Crystal record: Zr2PtNi (P4/mmm)

Zr2PtNi was built from Zr2PtCu (P4/mmm; itself made from CuZr by substitution) by replacing Cu by Ni.

We optimised the atoms and lattice with plane-wave PBEsol in VASP, keeping the symmetry. For comparison we relaxed it with the machine-learned potential PET-OMat-S.

Computing times, on virtual CPUs of a shared server
Method | k-points | One run
PBEsol (VASP) | 12×12×6 | 1.8 min on 1 CPU
r2SCAN (VASP) | 12×12×6 | 4.3 min on 2 CPUs
PET-OMat-S | n/a | under 1 s on 1 CPU
One run is the wall time to compute the 4-atom cell from scratch, at fixed geometry with those k-points, plus any analysis of its bands, orbitals and charges, which differs between methods.

A machine-learned potential finds that this structure, once disturbed, distorts and gains at least 113 meV per atom. The density of states is a broadened average over interpolated bands, and can be 20% or more from the value at the Fermi level itself. The properties listed below are for a state with no moment on Ni. The Fermi velocity is from interpolated bands, which at times puts it 10 to 20% too low.

Property | PBEsol | PET-OMat-S
Formation energy (eV/atom) | −0.645 | −0.645
Volume per atom (Å³) | 17.06 | 17.71
Bulk modulus (GPa) | n/a | 145
Density of states at E_F (states/eV per atom) | 1.11 | n/a
Highest phonon at Γ (cm⁻¹) | 226 | 215
Mean Fermi velocity (10⁵ m/s) | 4.0 | n/a

It has no band gap in PBEsol, and the states at the Fermi level are mainly Zr d and Ni d.

At 0 K, PBEsol finds no imaginary vibration at the zone centre, though PET-OMat-S finds it unstable, with imaginary vibration in a supercell of 16 atoms (down to 100i cm⁻¹).

data_Zr2PtNi
_symmetry_space_group_name_H-M 'P4/mmm'
_symmetry_Int_Tables_number 123
_cell_length_a 3.277
_cell_length_b 3.277
_cell_length_c 6.352
_cell_angle_alpha 90
_cell_angle_beta 90
_cell_angle_gamma 90
loop_
_atom_site_label
_atom_site_fract_x
_atom_site_fract_y
_atom_site_fract_z
Ni1 0 0 0.5
Zr1 0.5 0.5 0.2606
Pt1 0 0 0